Relaxed structures: MoReS3Se

In MoReS3Se, every Re atom was replaced by Ta or W. Each began in the structure of MoReS3Se, and the atoms and the lattice relaxed within its symmetry.

MoTaS3Se (P3m1), held on the lattice of MoReS3Se, relaxed in PBE+D3(BJ) (VASP):
{"group": "P3m1", "cell": {"a": 3.212, "c": 12.011}, "sites": [["Mo", "1c", "2/3", "1/3", 0.7424], ["S", "1a", 0, 0, 0.6159], ["S", "1c", "2/3", "1/3", 0.1195], ["S", "1c", "2/3", "1/3", 0.3849], ["Se", "1a", 0, 0, 0.8848], ["Ta", "1a", 0, 0, 0.2524]]}
